Relaxed structures from a DFT study of P on C's site in Si2CN4 (Aea2)

They can include metastable forms and reference structures, such as a clean host or a free molecule. Learned potentials proposed many of the starting structures, and made any amorphous part.

A periodic cell (23 C, 96 N, 1 P and 48 Si atoms, charge +1), relaxed in r2SCAN:
168
Lattice="0 -13.9259 0 0 0 -14.5487 10.9346 -6.963 -7.2743" pbc="T T T"
N 10.748 -19.709 -21.159
N 10.269 -17.064 -21.074
P 10.458 -7.248 -21.046
N 9.199 -7.711 -19.905
Si 8.888 -9.773 -19.521
C 8.561 -6.684 -19.472
Si 7.64 -17.901 -19.377
Si 10.425 -16.726 -19.399
N 10.805 -15.114 -19.116
C 10.931 -13.923 -19.051
N 8.011 -5.711 -19.112
N 7.538 -10.385 -18.675
N 10.324 -10.092 -18.682
N 6.15 -17.587 -18.632
N 8.901 -17.041 -18.626
N 8.113 -12.593 -16.971
Si 7.707 -10.949 -17.02
Si 4.888 -9.746 -16.954
Si 10.46 -9.734 -16.979
Si 6.018 -4.099 -16.965
Si 8.739 -16.628 -16.947
C 8.236 -13.789 -16.869
N 10.818 -8.097 -16.803
C 5.45 -6.928 -16.759
N 5.752 -5.76 -16.808
C 10.93 -20.823 -16.738
N 8.364 -14.986 -16.739
N 5.162 -8.098 -16.673
N 6.185 -10.662 -16.257
N 7.524 -17.617 -16.215
N 10.251 -17.008 -16.202
N 3.395 -10.214 -16.211
N 8.936 -10.053 -16.23
N 4.77 -3.207 -16.205
Si 6.026 -11.127 -14.598
Si 2.269 -4.315 -14.557
Si 7.692 -18.043 -14.548
Si 4.932 -16.773 -14.531
Si 10.412 -16.712 -14.508
N 5.713 -12.78 -14.457
Si 0.463 -11.253 -14.465
Si 3.217 -9.925 -14.524
Si 8.758 -9.755 -14.536
C 5.487 -13.962 -14.375
N 8.078 -5.749 -14.357
N 0.119 -1.489 -14.44
C 2.762 -7.122 -14.293
C 8.229 -6.942 -14.322
N 2.764 -5.916 -14.332
N 5.267 -15.142 -14.248
N 10.791 -15.099 -14.197
N 2.765 -8.325 -14.191
N 8.38 -8.138 -14.239
N 6.17 -17.73 -13.798
N 8.898 -17.09 -13.768
N 2.027 -10.953 -13.779
N 7.531 -10.754 -13.827
N 4.765 -10.237 -13.816
N 10.273 -10.135 -13.805
N 0.722 -4.064 -13.805
N 3.421 -3.269 -13.8
Si 7.674 -11.152 -12.152
Si 4.931 -9.841 -12.151
Si 8.746 -16.791 -12.076
Si 2.184 -11.197 -12.079
Si 10.436 -9.841 -12.117
Si 0.582 -4.221 -12.098
Si 6.014 -4.197 -12.129
Si 3.29 -2.879 -12.133
N 2.891 -15.183 -11.89
C 8.212 -13.979 -11.866
N 8.016 -12.791 -11.92
N 5.288 -8.208 -11.914
C 5.459 -7.015 -11.928
N 5.628 -5.822 -11.885
N 8.408 -15.166 -11.752
C 2.707 -13.996 -11.824
N 10.825 -8.234 -11.785
N 2.497 -12.813 -11.694
N 0.11 -5.766 -11.635
N 7.522 -17.781 -11.36
N 6.161 -10.786 -11.394
N 0.674 -10.749 -11.355
N 3.421 -10.206 -11.389
N 8.906 -10.204 -11.394
N 2.087 -3.846 -11.369
N 4.804 -3.22 -11.378
N 10.253 -17.212 -11.345
Si 7.662 -18.161 -9.687
Si 10.431 -16.911 -9.663
Si 4.968 -16.762 -9.71
Si 0.511 -11.05 -9.668
Si 5.987 -11.123 -9.716
Si 8.778 -9.879 -9.714
Si 3.266 -9.785 -9.727
Si 2.239 -4.152 -9.683
N 5.362 -15.137 -9.473
C 5.481 -13.938 -9.476
N 2.9 -8.152 -9.514
C 2.748 -6.959 -9.465
N 0.084 -12.663 -9.363
N 5.6 -12.739 -9.417
N 8.541 -8.23 -9.376
C 8.257 -7.056 -9.443
N 7.985 -5.88 -9.428
N 2.598 -5.766 -9.357
N 10.881 -15.316 -9.342
N 7.505 -10.774 -8.97
N 10.262 -10.402 -8.993
N 4.78 -10.132 -8.966
N 0.72 -3.75 -8.958
N 3.451 -3.164 -8.955
N 6.162 -17.744 -8.931
N 8.898 -17.219 -8.934
N 2.041 -10.718 -8.946
Si 8.758 -16.75 -7.292
Si 2.208 -11.085 -7.275
Si 7.644 -11.134 -7.304
Si 10.504 -10.043 -7.346
Si 4.921 -9.742 -7.295
Si 0.558 -4.13 -7.284
Si 3.279 -2.781 -7.288
Si 5.991 -4.11 -7.244
N 8.348 -15.127 -7.102
C 2.737 -13.898 -7.057
C 8.167 -13.939 -7.077
N 2.859 -15.097 -7.042
N 7.978 -12.751 -6.992
N 2.612 -12.701 -7.014
N 5.281 -8.107 -7.046
C 0.021 -6.945 -7.009
C 5.444 -6.914 -7.011
N 0.184 -5.752 -7.034
N 5.623 -5.724 -6.902
N 8.946 -10.227 -6.589
N 7.524 -17.682 -6.506
N 0.693 -10.748 -6.519
N 6.17 -10.671 -6.537
N 3.421 -10.115 -6.519
N 2.08 -3.774 -6.546
N 4.799 -3.094 -6.515
Si 0.543 -11.171 -4.856
Si 6.031 -10.97 -4.854
Si 2.256 -4.157 -4.88
Si 4.913 -16.621 -4.839
Si 3.229 -9.783 -4.835
N 5.24 -14.969 -4.593
C 5.545 -13.798 -4.591
N 0.215 -12.812 -4.648
N 2.796 -8.171 -4.56
C 2.756 -6.967 -4.626
N 2.724 -5.76 -4.631
C 0.049 -0.078 -4.609
N 5.866 -12.632 -4.539
N 2.043 -10.795 -4.078
N 4.764 -10.09 -4.095
N 0.719 -3.886 -4.139
N 3.421 -3.143 -4.098
Si 0.586 -4.333 -2.487
Si 2.2 -11.22 -2.408
Si 3.243 -2.885 -2.401
N 0.286 -5.979 -2.3
C 2.738 -14.023 -2.159
N 2.661 -12.823 -2.203
C 0.108 -7.166 -2.212
N 2.829 -15.219 -2.058
N 2.071 -3.935 -1.685
N 0.66 -10.986 -1.624

A periodic cell (24 C, 96 N and 48 Si atoms), relaxed in r2SCAN:
168
Lattice="0 -13.9259 0 0 0 -14.5487 10.9346 -6.963 -7.2743" pbc="T T T"
N 10.846 -8.195 -21.596
N 10.253 -17.114 -21.08
Si 7.671 -18.02 -19.397
Si 10.412 -16.736 -19.408
Si 8.746 -9.736 -19.418
N 10.827 -15.116 -19.18
N 8.413 -8.096 -19.195
C 8.221 -6.906 -19.181
N 8.032 -5.717 -19.11
N 8.893 -17.055 -18.652
N 7.513 -10.673 -18.658
N 10.254 -10.11 -18.658
Si 8.739 -16.693 -16.975
Si 7.676 -11.05 -16.987
Si 4.919 -9.751 -16.971
Si 10.41 -9.752 -16.98
Si 6.009 -4.11 -16.982
C 8.214 -13.871 -16.756
N 8.375 -15.066 -16.709
N 8.054 -12.677 -16.743
N 5.228 -8.116 -16.68
N 10.805 -8.132 -16.726
C 5.453 -6.932 -16.742
N 5.675 -5.748 -16.746
N 7.517 -17.659 -16.227
N 10.252 -17.06 -16.223
N 6.16 -10.7 -16.236
N 3.411 -10.153 -16.224
N 8.893 -10.093 -16.227
N 4.773 -3.174 -16.225
Si 7.674 -18.046 -14.558
Si 6.006 -11.1 -14.571
Si 2.204 -4.176 -14.55
Si 4.931 -16.745 -14.548
Si 10.407 -16.722 -14.54
Si 0.524 -11.141 -14.547
Si 3.255 -9.814 -14.544
Si 8.736 -9.756 -14.547
N 5.653 -12.737 -14.356
N 5.282 -15.117 -14.266
C 5.467 -13.927 -14.339
N 0.12 -12.757 -14.272
N 2.861 -8.195 -14.258
N 8.363 -8.136 -14.253
C 2.726 -6.997 -14.303
C 8.208 -6.942 -14.318
N 2.59 -5.799 -14.284
N 8.053 -5.747 -14.323
C 0.014 -0.032 -14.326
N 10.781 -15.103 -14.246
N 6.157 -17.706 -13.805
N 8.89 -17.087 -13.796
N 2.045 -10.798 -13.801
N 7.515 -10.735 -13.809
N 4.776 -10.161 -13.806
N 10.25 -10.122 -13.8
N 0.686 -3.828 -13.802
N 3.419 -3.202 -13.806
Si 8.738 -16.752 -12.114
Si 2.195 -11.129 -12.117
Si 7.665 -11.115 -12.135
Si 4.932 -9.796 -12.133
Si 10.405 -9.793 -12.12
Si 6.005 -4.154 -12.132
Si 0.523 -4.144 -12.117
Si 3.268 -2.837 -12.132
N 2.9 -15.137 -11.868
C 2.725 -13.946 -11.878
C 8.198 -13.94 -11.886
N 8.017 -12.749 -11.901
N 5.297 -8.168 -11.877
C 0.01 -6.955 -11.886
C 5.464 -6.974 -11.908
N 5.631 -5.781 -11.881
N 8.376 -15.13 -11.81
N 2.548 -12.754 -11.824
N 10.774 -8.174 -11.815
N 0.128 -5.756 -11.804
N 7.518 -17.726 -11.377
N 10.254 -17.127 -11.373
N 6.153 -10.754 -11.379
N 0.682 -10.748 -11.373
N 3.419 -10.157 -11.383
N 8.891 -10.164 -11.379
N 2.048 -3.797 -11.381
N 4.782 -3.192 -11.381
Si 7.666 -18.089 -9.7
Si 10.411 -16.776 -9.698
Si 4.942 -16.746 -9.708
Si 0.524 -11.084 -9.693
Si 5.993 -11.105 -9.701
Si 3.265 -9.772 -9.713
Si 8.736 -9.804 -9.704
Si 2.199 -4.136 -9.7
N 5.328 -15.122 -9.454
C 0.001 -13.897 -9.454
C 5.465 -13.924 -9.473
N 2.888 -8.144 -9.48
C 8.203 -6.983 -9.463
C 2.73 -6.949 -9.47
N 10.797 -15.158 -9.417
N 0.133 -12.7 -9.393
N 5.601 -12.726 -9.431
N 8.392 -8.174 -9.433
N 2.572 -5.756 -9.401
N 8.014 -5.793 -9.432
N 8.893 -17.128 -8.954
N 2.046 -10.73 -8.957
N 10.249 -10.185 -8.959
N 4.779 -10.123 -8.958
N 0.687 -3.763 -8.952
N 3.422 -3.164 -8.962
N 6.155 -17.711 -8.95
N 7.51 -10.758 -8.95
Si 8.746 -16.736 -7.286
Si 2.206 -11.089 -7.283
Si 7.663 -11.098 -7.269
Si 4.931 -9.752 -7.284
Si 10.417 -9.811 -7.287
Si 0.53 -4.127 -7.279
Si 5.998 -4.117 -7.268
Si 3.264 -2.797 -7.288
C 2.732 -13.905 -7.05
N 2.867 -15.103 -7.034
N 8.414 -15.099 -7.048
C 8.21 -13.912 -7.045
N 2.597 -12.708 -7.007
N 8.011 -12.724 -6.983
N 5.285 -8.121 -7.034
C 0.001 -6.946 -7.027
C 5.458 -6.928 -7.03
N 0.155 -5.75 -7.019
N 5.632 -5.737 -6.964
N 7.512 -17.671 -6.524
N 0.69 -10.74 -6.533
N 6.15 -10.713 -6.527
N 3.418 -10.115 -6.531
N 8.895 -10.134 -6.538
N 2.049 -3.765 -6.534
N 4.779 -3.139 -6.53
Si 4.927 -16.702 -4.853
Si 0.534 -11.121 -4.863
Si 3.253 -9.771 -4.852
Si 2.21 -4.139 -4.862
Si 6.001 -11.059 -4.849
N 5.253 -15.066 -4.593
C 5.455 -13.877 -4.608
N 0.169 -12.751 -4.623
N 5.655 -12.688 -4.562
N 2.837 -8.158 -4.57
C 2.725 -6.959 -4.622
N 2.611 -5.759 -4.612
C 0.005 -0.019 -4.613
N 6.159 -17.648 -4.101
N 2.049 -10.764 -4.109
N 4.773 -10.101 -4.102
N 0.691 -3.805 -4.107
N 3.417 -3.163 -4.103
Si 2.206 -11.128 -2.434
Si 0.537 -4.179 -2.434
Si 3.255 -2.831 -2.422
C 2.727 -13.948 -2.184
N 2.598 -12.75 -2.18
C 0.016 -7.001 -2.197
N 0.17 -5.806 -2.19
N 2.854 -15.145 -2.126
N 0.689 -10.793 -1.678
N 2.051 -3.821 -1.68

A periodic cell (23 C, 96 N, 1 P and 48 Si atoms, charge -1), relaxed in r2SCAN:
168
Lattice="0 -13.9259 0 0 0 -14.5487 10.9346 -6.963 -7.2743" pbc="T T T"
N 10.738 -8.228 -21.36
N 10.26 -17.015 -21.089
Si 7.676 -18.103 -19.4
Si 10.399 -16.733 -19.406
Si 8.735 -9.8 -19.421
C 8.181 -6.994 -19.158
N 10.744 -15.115 -19.058
N 8.309 -8.191 -19.131
N 8.016 -5.8 -19.103
N 8.887 -17.122 -18.654
N 7.512 -10.766 -18.652
N 10.239 -10.167 -18.651
Si 8.732 -16.754 -16.983
Si 7.672 -11.113 -16.98
Si 4.946 -9.778 -16.982
Si 10.4 -9.783 -16.989
Si 5.995 -4.142 -16.977
N 8.357 -15.128 -16.711
C 8.202 -13.933 -16.738
N 8.046 -12.738 -16.7
N 5.348 -8.158 -16.727
N 10.767 -8.156 -16.723
C 5.485 -6.962 -16.745
N 5.625 -5.766 -16.703
N 7.509 -17.71 -16.225
N 10.244 -17.111 -16.227
N 6.157 -10.753 -16.23
N 3.431 -10.107 -16.232
N 8.889 -10.143 -16.228
N 4.777 -3.175 -16.228
Si 7.662 -18.068 -14.551
Si 4.929 -16.735 -14.552
Si 10.4 -16.749 -14.554
Si 6.002 -11.102 -14.553
Si 8.736 -9.783 -14.554
Si 3.281 -9.747 -14.555
Si 2.2 -4.122 -14.553
Si 0.532 -11.109 -14.525
N 5.336 -15.117 -14.292
N 10.773 -15.12 -14.293
C 5.481 -13.921 -14.317
N 5.636 -12.727 -14.281
N 8.359 -8.157 -14.287
N 2.982 -8.108 -14.305
C 8.198 -6.963 -14.317
C 2.823 -6.916 -14.342
N 8.036 -5.769 -14.286
N 2.689 -5.72 -14.321
N 0.196 -12.66 -14.085
N 6.145 -17.711 -13.805
N 8.884 -17.104 -13.803
N 7.519 -10.751 -13.805
N 2.057 -10.665 -13.799
N 4.794 -10.129 -13.806
N 10.249 -10.138 -13.801
N 0.673 -3.873 -13.815
N 3.409 -3.133 -13.803
Si 8.731 -16.75 -12.124
Si 2.198 -11.087 -12.147
Si 7.667 -11.109 -12.129
Si 4.935 -9.778 -12.128
Si 10.4 -9.782 -12.121
Si 0.534 -4.155 -12.132
Si 5.991 -4.139 -12.128
Si 3.257 -2.784 -12.125
N 8.354 -15.125 -11.865
C 2.752 -13.894 -11.884
C 8.194 -13.931 -11.895
N 2.625 -12.696 -11.859
N 8.032 -12.737 -11.867
N 5.323 -8.155 -11.857
N 10.765 -8.155 -11.866
C 5.47 -6.96 -11.89
N 5.618 -5.764 -11.864
N 2.917 -15.088 -11.828
C -0.001 -6.963 -11.823
N 0.19 -5.773 -11.783
N 7.508 -17.713 -11.38
N 10.245 -17.105 -11.378
N 6.151 -10.75 -11.383
N 0.695 -10.721 -11.376
N 8.887 -10.153 -11.379
N 3.421 -10.121 -11.378
N 2.046 -3.765 -11.38
N 4.776 -3.17 -11.38
Si 7.669 -18.088 -9.706
Si 10.41 -16.756 -9.695
Si 4.938 -16.746 -9.703
Si 0.533 -11.105 -9.715
Si 5.987 -11.109 -9.708
Si 3.261 -9.774 -9.706
Si 8.722 -9.803 -9.696
Si 2.201 -4.133 -9.709
C 5.448 -13.926 -9.471
N 5.586 -12.729 -9.452
N 8.262 -8.193 -9.478
C 2.731 -6.954 -9.464
C 8.143 -6.994 -9.496
N 7.992 -5.798 -9.466
C -0.001 0.001 -9.486
N 5.308 -15.122 -9.429
N 10.74 -15.115 -9.45
N 0.166 -12.732 -9.448
N 2.888 -8.149 -9.425
N 2.576 -5.759 -9.437
N 6.156 -17.712 -8.953
N 8.894 -17.137 -8.955
N 7.501 -10.78 -8.958
N 2.044 -10.744 -8.954
N 10.226 -10.161 -8.95
N 4.776 -10.135 -8.956
N 0.688 -3.777 -8.953
N 3.423 -3.177 -8.951
P 10.933 -6.962 -7.725
Si 8.733 -16.765 -7.279
Si 2.197 -11.104 -7.28
Si 7.652 -11.14 -7.281
Si 4.931 -9.786 -7.279
Si 10.401 -9.779 -7.251
Si 6.004 -4.153 -7.278
Si 0.533 -4.139 -7.28
Si 3.271 -2.819 -7.276
C 8.111 -13.971 -7.068
N 8.245 -15.167 -7.045
N 2.898 -15.118 -7.01
C 2.736 -13.924 -7.042
N 7.951 -12.78 -7.033
N 2.575 -12.73 -7.014
N 5.298 -8.161 -7.008
C 0 -6.962 -7.049
C 5.453 -6.967 -7.043
N 0.161 -5.768 -7.018
N 5.598 -5.771 -7.017
N 7.524 -17.754 -6.529
N 6.139 -10.759 -6.532
N 0.684 -10.75 -6.527
N 8.876 -10.222 -6.524
N 3.413 -10.136 -6.531
N 2.048 -3.783 -6.529
N 4.788 -3.177 -6.53
Si 4.942 -16.748 -4.854
Si 5.998 -11.11 -4.854
Si 3.266 -9.778 -4.854
Si 0.533 -11.105 -4.847
Si 2.202 -4.137 -4.85
N 5.315 -15.124 -4.59
C 5.463 -13.928 -4.616
N 0.169 -12.733 -4.591
N 5.611 -12.733 -4.582
N 2.902 -8.149 -4.593
C 2.74 -6.956 -4.621
N 2.58 -5.762 -4.592
C 0 0.001 -4.611
N 6.157 -17.718 -4.105
N 2.046 -10.733 -4.105
N 4.782 -10.138 -4.109
N 0.688 -3.783 -4.103
N 3.424 -3.174 -4.106
Si 2.211 -11.084 -2.422
Si 0.523 -4.133 -2.42
Si 3.264 -2.799 -2.431
N 2.941 -15.089 -2.19
C 2.79 -13.894 -2.222
N 2.672 -12.695 -2.206
C 0 -6.963 -2.201
N 0.194 -5.773 -2.174
N 0.707 -10.727 -1.676
N 2.038 -3.75 -1.681

A periodic cell (23 C, 96 N, 1 P and 48 Si atoms, charge -3), relaxed in r2SCAN:
168
Lattice="0 -13.9259 0 0 0 -14.5487 10.9346 -6.963 -7.2743" pbc="T T T"
N 10.646 -19.569 -21.508
N 10.581 -8.233 -21.468
N 10.293 -16.91 -21.086
C 8.592 -6.935 -19.878
Si 7.76 -18.171 -19.455
Si 8.741 -9.706 -19.485
Si 10.392 -16.698 -19.397
N 8.369 -8.107 -19.332
N 8.195 -5.81 -19.337
N 10.775 -15.097 -18.974
N 7.507 -10.687 -18.653
N 8.888 -17.09 -18.647
N 10.238 -10.145 -18.648
Si 8.72 -16.735 -16.989
Si 7.669 -11.073 -17
Si 4.913 -9.791 -16.959
Si 10.387 -9.764 -16.996
Si 6.035 -4.17 -17.005
C 8.184 -13.911 -16.752
N 8.33 -15.108 -16.693
N 8.034 -12.714 -16.743
N 5.272 -8.166 -16.68
N 10.758 -8.138 -16.694
C 5.472 -6.978 -16.728
C 10.903 -6.943 -16.737
N 5.646 -5.786 -16.689
N 7.521 -17.709 -16.213
N 10.232 -17.08 -16.213
N 6.151 -10.746 -16.22
N 3.398 -10.169 -16.222
N 8.892 -10.144 -16.21
N 4.812 -3.204 -16.231
Si 4.956 -16.78 -14.55
Si 7.682 -18.065 -14.542
Si 10.382 -16.727 -14.539
Si 0.391 -11.181 -14.532
Si 5.999 -11.117 -14.547
Si 3.203 -9.845 -14.544
Si 8.731 -9.786 -14.539
Si 2.207 -4.169 -14.549
N 5.324 -15.145 -14.291
N 10.767 -15.098 -14.276
C 5.489 -13.951 -14.321
N 5.66 -12.758 -14.293
N 2.845 -8.209 -14.267
N 8.363 -8.156 -14.278
C 2.727 -7.007 -14.317
C 8.218 -6.96 -14.313
N 2.618 -5.806 -14.309
N 8.075 -5.764 -14.287
N 6.175 -17.726 -13.776
N 8.879 -17.089 -13.774
N 1.994 -10.836 -13.821
N 7.504 -10.737 -13.781
N 4.745 -10.186 -13.809
N 10.242 -10.139 -13.779
N 0.707 -3.828 -13.808
N 3.445 -3.211 -13.8
Si 8.71 -16.763 -12.078
Si 2.152 -11.142 -12.144
Si 7.679 -11.071 -12.087
Si 4.903 -9.8 -12.142
Si 10.391 -9.774 -12.093
Si 6.034 -4.17 -12.09
Si 0.528 -4.122 -12.132
Si 3.29 -2.831 -12.129
N 2.93 -15.13 -11.874
C 2.723 -13.943 -11.884
C 8.179 -13.92 -11.867
N 5.252 -8.168 -11.899
N 10.818 -8.154 -11.873
C 5.431 -6.976 -11.903
N 5.581 -5.782 -11.872
N 8.308 -15.122 -11.843
N 2.546 -12.752 -11.812
N 8.048 -12.718 -11.842
C 0.012 -6.944 -11.801
N 0.194 -5.753 -11.816
N 10.246 -17.09 -11.375
N 0.668 -10.734 -11.373
N 6.135 -10.738 -11.39
N 3.389 -10.164 -11.397
N 2.059 -3.772 -11.373
N 4.809 -3.18 -11.372
N 7.547 -17.791 -11.328
N 8.874 -10.078 -11.341
Si 10.409 -16.752 -9.686
Si 4.975 -16.747 -9.694
Si 0.502 -11.09 -9.706
Si 5.981 -11.072 -9.708
Si 3.234 -9.779 -9.726
Si 2.206 -4.118 -9.698
Si 7.741 -18.21 -9.6
Si 8.738 -9.651 -9.617
N 10.873 -15.145 -9.47
C 5.441 -13.905 -9.491
N 5.549 -12.704 -9.505
N 2.846 -8.146 -9.49
C 2.709 -6.948 -9.483
N 5.321 -15.106 -9.427
N 0.136 -12.712 -9.416
N 2.565 -5.752 -9.417
N 8.45 -8.087 -9.228
N 8.125 -5.785 -9.105
N 6.17 -17.724 -8.957
N 8.884 -17.02 -8.965
N 2.021 -10.731 -8.953
N 7.476 -10.703 -8.967
N 10.245 -10.233 -8.957
N 4.744 -10.115 -8.96
N 3.437 -3.16 -8.952
N 0.693 -3.745 -8.945
C 8.605 -6.92 -8.661
Si 8.756 -16.682 -7.28
Si 2.181 -11.084 -7.279
Si 7.6 -11.117 -7.301
Si 10.368 -9.804 -7.274
Si 4.897 -9.723 -7.285
Si 0.537 -4.111 -7.272
Si 6.041 -4.109 -7.278
Si 3.289 -2.801 -7.275
N 7.624 -12.794 -7.156
C 8.028 -13.924 -7.099
N 5.181 -8.085 -7.05
N 2.893 -15.099 -7.022
N 8.39 -15.063 -6.987
C 2.73 -13.905 -7.049
N 2.564 -12.711 -7.017
C 0.003 -6.941 -7.04
C 5.425 -6.903 -7.033
P 9.723 -6.91 -6.979
N 0.177 -5.748 -7.021
N 5.617 -5.718 -6.957
N 7.516 -17.611 -6.536
N 0.669 -10.733 -6.525
N 6.114 -10.655 -6.522
N 8.909 -10.402 -6.517
N 3.388 -10.118 -6.523
N 2.057 -3.758 -6.528
N 4.8 -3.139 -6.53
Si 6.007 -11.057 -4.855
Si 2.22 -4.122 -4.852
Si 4.993 -16.749 -4.847
Si 0.515 -11.096 -4.847
Si 3.247 -9.781 -4.839
N 5.343 -15.106 -4.575
C 0.004 -13.919 -4.617
C 5.494 -13.907 -4.626
N 0.15 -12.723 -4.602
N 5.637 -12.708 -4.618
N 2.873 -8.151 -4.571
C 2.735 -6.954 -4.622
N 2.591 -5.758 -4.618
N 6.202 -17.746 -4.125
N 2.03 -10.752 -4.1
N 4.756 -10.138 -4.088
N 0.704 -3.775 -4.104
N 3.456 -3.177 -4.103
Si 2.167 -11.128 -2.416
Si 0.544 -4.153 -2.422
Si 3.293 -2.836 -2.42
N 2.927 -15.137 -2.156
C 2.748 -13.945 -2.199
N 2.597 -12.75 -2.204
C 0.095 -6.99 -2.224
N 0.278 -5.802 -2.206
N 0.67 -10.777 -1.676
N 2.077 -3.805 -1.682

A periodic cell (23 C, 96 N, 1 P and 48 Si atoms, charge -2, atomic moments summing to 0.5 μB), relaxed in r2SCAN:
168
Lattice="0 -13.9259 0 0 0 -14.5487 10.9346 -6.963 -7.2743" pbc="T T T"
N 10.898 -19.551 -21.253
N 10.754 -8.221 -21.333
N 10.265 -16.887 -21.102
C 8.738 -6.915 -19.627
Si 7.77 -18.18 -19.421
Si 10.385 -16.682 -19.403
Si 8.748 -9.684 -19.441
N 8.393 -8.095 -19.177
N 8.264 -5.783 -19.186
N 10.786 -15.088 -19.001
N 8.87 -17.038 -18.663
N 7.524 -10.706 -18.662
N 10.247 -10.158 -18.646
Si 8.725 -16.721 -16.993
Si 7.683 -11.076 -17.003
Si 4.932 -9.792 -16.978
Si 10.401 -9.766 -16.996
Si 6.03 -4.174 -17.006
N 8.35 -15.1 -16.662
C 8.202 -13.904 -16.726
N 8.053 -12.708 -16.717
N 5.286 -8.168 -16.7
N 10.8 -8.149 -16.688
C 5.476 -6.978 -16.733
N 5.637 -5.785 -16.679
N 7.523 -17.701 -16.228
N 10.238 -17.086 -16.224
N 6.163 -10.748 -16.231
N 3.417 -10.157 -16.227
N 8.898 -10.13 -16.217
N 4.805 -3.199 -16.244
Si 7.675 -18.067 -14.561
Si 4.948 -16.756 -14.571
Si 10.399 -16.74 -14.554
Si 6.005 -11.108 -14.56
Si 3.249 -9.794 -14.553
Si 2.207 -4.148 -14.55
Si 0.447 -11.126 -14.484
Si 8.74 -9.78 -14.549
N 5.341 -15.13 -14.31
N 10.786 -15.116 -14.28
C 5.493 -13.935 -14.334
N 5.654 -12.741 -14.296
N 2.933 -8.155 -14.295
N 8.373 -8.153 -14.264
C 2.787 -6.959 -14.327
C 8.217 -6.959 -14.309
N 2.656 -5.761 -14.299
N 8.062 -5.763 -14.281
N 6.161 -17.719 -13.806
N 8.885 -17.093 -13.802
N 2.025 -10.728 -13.809
N 7.516 -10.743 -13.799
N 4.774 -10.162 -13.807
N 10.254 -10.147 -13.796
N 0.691 -3.853 -13.82
N 3.434 -3.168 -13.813
Si 8.735 -16.749 -12.122
Si 2.161 -11.103 -12.147
Si 7.668 -11.101 -12.123
Si 4.918 -9.793 -12.135
Si 10.412 -9.797 -12.116
Si 0.534 -4.125 -12.135
Si 5.999 -4.147 -12.131
Si 3.27 -2.795 -12.14
N 2.966 -15.09 -11.857
N 8.36 -15.121 -11.861
C 2.743 -13.905 -11.89
C 8.195 -13.928 -11.894
N 8.028 -12.735 -11.87
N 5.299 -8.164 -11.879
N 10.775 -8.165 -11.867
C 5.464 -6.97 -11.907
C 10.931 -6.971 -11.896
N 5.627 -5.776 -11.878
N 2.558 -12.716 -11.838
C 0.031 -6.936 -11.803
N 0.221 -5.749 -11.792
N 7.513 -17.712 -11.384
N 10.247 -17.105 -11.374
N 0.672 -10.702 -11.377
N 6.15 -10.742 -11.382
N 8.899 -10.162 -11.37
N 3.407 -10.149 -11.385
N 2.054 -3.751 -11.381
N 4.784 -3.178 -11.385
Si 7.672 -18.076 -9.703
Si 10.414 -16.768 -9.684
Si 4.942 -16.747 -9.708
Si 0.511 -11.092 -9.719
Si 5.989 -11.097 -9.704
Si 3.251 -9.778 -9.714
Si 8.745 -9.796 -9.684
Si 2.203 -4.123 -9.712
N 5.307 -15.116 -9.453
N 10.781 -15.13 -9.458
C 0 -13.915 -9.469
C 5.455 -13.921 -9.486
N 5.599 -12.724 -9.464
N 8.328 -8.173 -9.49
N 2.89 -8.145 -9.457
C 8.183 -6.977 -9.498
C 2.734 -6.949 -9.485
N 2.58 -5.754 -9.451
N 8.006 -5.786 -9.498
N 0.161 -12.72 -9.438
N 6.157 -17.707 -8.959
N 8.891 -17.114 -8.961
N 7.502 -10.757 -8.961
N 2.03 -10.734 -8.956
N 4.763 -10.136 -8.956
N 0.693 -3.767 -8.952
N 3.43 -3.175 -8.951
N 10.256 -10.143 -8.943
Si 8.72 -16.732 -7.281
Si 2.191 -11.103 -7.285
Si 7.652 -11.119 -7.277
Si 4.922 -9.777 -7.275
Si 0.546 -4.133 -7.282
Si 6.024 -4.144 -7.275
Si 3.287 -2.819 -7.273
Si 10.4 -9.752 -7.229
N 8.165 -15.152 -7.107
C 8.058 -13.955 -7.104
N 7.915 -12.764 -7.053
C 5.448 -6.957 -7.053
N 2.903 -15.118 -7.014
C 2.736 -13.925 -7.05
N 2.569 -12.731 -7.025
N 5.272 -8.149 -7.024
C 0.013 -6.958 -7.044
N 0.176 -5.764 -7.019
N 5.593 -5.761 -7.042
P 9.943 -6.868 -6.629
N 7.531 -17.731 -6.545
N 0.679 -10.75 -6.527
N 6.132 -10.744 -6.534
N 8.887 -10.25 -6.529
N 3.403 -10.14 -6.526
N 2.06 -3.781 -6.525
N 4.8 -3.171 -6.532
Si 4.997 -16.767 -4.85
Si 6.024 -11.094 -4.852
Si 0.526 -11.11 -4.849
Si 3.259 -9.797 -4.844
Si 2.224 -4.142 -4.848
N 5.346 -15.129 -4.578
C 5.504 -13.931 -4.61
N 0.152 -12.739 -4.601
N 5.657 -12.734 -4.584
N 2.883 -8.167 -4.584
C 2.734 -6.972 -4.619
N 2.581 -5.776 -4.599
N 6.201 -17.764 -4.129
N 2.034 -10.754 -4.093
N 4.771 -10.162 -4.102
N 0.706 -3.789 -4.098
N 3.458 -3.187 -4.112
Si 2.183 -11.126 -2.406
Si 0.537 -4.138 -2.411
Si 3.287 -2.834 -2.434
N 2.913 -15.138 -2.159
C 2.743 -13.945 -2.196
N 2.596 -12.749 -2.198
C 0.009 -6.972 -2.206
N 0.171 -5.777 -2.18
N 0.677 -10.778 -1.653
N 2.066 -3.799 -1.685
